Crystal record: GdCo2Ga9 (P6/mmm)

The starting structure is that of CaCo2Al9 (P6/mmm), with Ca replaced by Gd, and Al replaced by Ga.

VASP relaxed the atoms and the lattice in PBE+U, with PBE PAW potentials (Co, Ga_d, Gd), a 520 eV cutoff, Gaussian smearing of 0.1 eV, U = 6 eV on Gd f and 4×4×7 k-points along the computed cell's own vectors. The spins are collinear and spin–orbit coupling is left out, so no moment has an orbital part. An atom's moment is the part within a sphere round it, so the atoms' moments needn't add up to the cell's. In a test, a search of spin orders like the one below ended with antiparallel spins for three in four known antiferromagnets, and with parallel ones for seven in eight ferromagnets.

Computing times, on virtual CPUs of a shared server
Method | k-points | Work | Runs | Total CPU time
PBE+U (VASP) | 4×4×7 | 1 cell of 12 atoms, relaxed | 6 | 12 h
A total includes any relaxation, mostly from another method's geometry, and further runs for band edges, spin states, other properties or references, whose cells and meshes can differ.

A machine-learned potential finds that the relaxed structure, once disturbed, distorts and gains about 5 meV per atom or more. The PBE+U formation energy is against the pure elements, each relaxed by the same method, and has no fitted corrections. In a test on known compounds, such values lay typically 0.05 eV per atom from measured enthalpies, and over 0.18 in one case of ten. It doesn't show whether the crystal is stable against other compounds.

Property | Method and value
Net spin moment of the 12-atom cell | PBE+U gives 7.75 μB
Formation energy | PBE+U gives −0.268 eV/atom
Volume | PBE+U gives 17.16 Å³ per atom

In PBE+U the state given has parallel spins, and no gap or one of under 0.1 eV. Its spins started with sizes of 2.5 μB on Co and 7 μB on Gd. The crystal was first relaxed from a start with the spin of Gd opposed to those of the 3d metals, and two other patterns of signs were then tried at that geometry. The first state is the one given. The nearest other had antiparallel spins that cancel, and lay 27 meV per atom of Gd above it. An order that wasn't tried may lie lower. The relaxation kept the symmetry of the atoms and their starting spins. Any distortions of under 0.02 Å were then averaged out.

The crystal is hexagonal (P6/mmm). Its 12-atom cell in POSCAR format:
GdCo2Ga9
1.0
7.9523 0 0
-3.9762 6.8869 0
0 0 3.7589
Co Ga Gd
2 9 1
Direct
0.3333 0.6667 0
0.6667 0.3333 0
0.5 0 0
0.5 0.5 0
0 0.5 0
0.204 0.408 0.5
0.796 0.204 0.5
0.408 0.204 0.5
0.592 0.796 0.5
0.204 0.796 0.5
0.796 0.592 0.5
0 0 0

Spin moments in μB, in the same order of atoms:
PBE+U: 0.09 0.09 0.00 0.00 0.00 −0.01 −0.01 −0.01 −0.01 −0.01 −0.01 7.04